Relaxed structures: IrSeF

Superlattices of IrSeF and IrTeF were built with (0001) interfaces. Each has n planes of Se and then n of Te, and n was varied. Each stands free: its atoms and lattice relaxed, so the two kinds of layer share one in-plane lattice. The two pure crystals are given unstrained, in the same structure.

Ir2TeSeF2 (P3m1), 1 + 1 superlattice, relaxed in rev-vdW-DF2 (VASP):
{"group": "P3m1", "cell": {"a": 3.59, "c": 9.524}, "sites": [["F", "1c", "2/3", "1/3", 0.381], ["F", "1c", "2/3", "1/3", 0.8556], ["Ir", "1a", 0, 0, 0.5], ["Ir", "1a", 0, 0, 0.9837], ["Se", "1b", "1/3", "2/3", 0.6275], ["Te", "1b", "1/3", "2/3", 0.1324]]}

Ir2TeSeF2 (P3m1), 1 + 1 superlattice, relaxed in r2SCAN+D3(BJ) (VASP):
{"group": "P3m1", "cell": {"a": 3.571, "c": 9.535}, "sites": [["F", "1c", "2/3", "1/3", 0.3846], ["F", "1c", "2/3", "1/3", 0.858], ["Ir", "1a", 0, 0, 0.4999], ["Ir", "1a", 0, 0, 0.9823], ["Se", "1b", "1/3", "2/3", 0.626], ["Te", "1b", "1/3", "2/3", 0.1293]]}

Ir2TeSeF2 (P3m1), 2 + 2 superlattice, relaxed in HSE06+D3 (VASP):
{"group": "P3m1", "cell": {"a": 3.542, "c": 19.91}, "sites": [["F", "1c", "2/3", "1/3", 0.1879], ["F", "1c", "2/3", "1/3", 0.4507], ["F", "1c", "2/3", "1/3", 0.6891], ["F", "1c", "2/3", "1/3", 0.9258], ["Ir", "1a", 0, 0, 0.2469], ["Ir", "1a", 0, 0, 0.5054], ["Ir", "1a", 0, 0, 0.7439], ["Ir", "1a", 0, 0, 0.9848], ["Se", "1b", "1/3", "2/3", 0.5665], ["Se", "1b", "1/3", "2/3", 0.8049], ["Te", "1b", "1/3", "2/3", 0.056], ["Te", "1b", "1/3", "2/3", 0.3181]]}

Ir2TeSeF2 (P3m1), 2 + 2 superlattice, relaxed in rev-vdW-DF2 (VASP):
{"group": "P3m1", "cell": {"a": 3.59, "c": 19.05}, "sites": [["F", "1c", "2/3", "1/3", 0.1835], ["F", "1c", "2/3", "1/3", 0.4466], ["F", "1c", "2/3", "1/3", 0.6847], ["F", "1c", "2/3", "1/3", 0.9218], ["Ir", "1a", 0, 0, 0.2478], ["Ir", "1a", 0, 0, 0.5061], ["Ir", "1a", 0, 0, 0.744], ["Ir", "1a", 0, 0, 0.9858], ["Se", "1b", "1/3", "2/3", 0.5698], ["Se", "1b", "1/3", "2/3", 0.8076], ["Te", "1b", "1/3", "2/3", 0.0602], ["Te", "1b", "1/3", "2/3", 0.3223]]}

Ir2TeSeF2 (P3m1), 2 + 2 superlattice, relaxed in r2SCAN+D3(BJ) (VASP):
{"group": "P3m1", "cell": {"a": 3.571, "c": 19.076}, "sites": [["F", "1c", "2/3", "1/3", 0.1851], ["F", "1c", "2/3", "1/3", 0.4486], ["F", "1c", "2/3", "1/3", 0.6862], ["F", "1c", "2/3", "1/3", 0.9227], ["Ir", "1a", 0, 0, 0.2473], ["Ir", "1a", 0, 0, 0.5062], ["Ir", "1a", 0, 0, 0.7438], ["Ir", "1a", 0, 0, 0.9849], ["Se", "1b", "1/3", "2/3", 0.5692], ["Se", "1b", "1/3", "2/3", 0.8068], ["Te", "1b", "1/3", "2/3", 0.0584], ["Te", "1b", "1/3", "2/3", 0.3209]]}
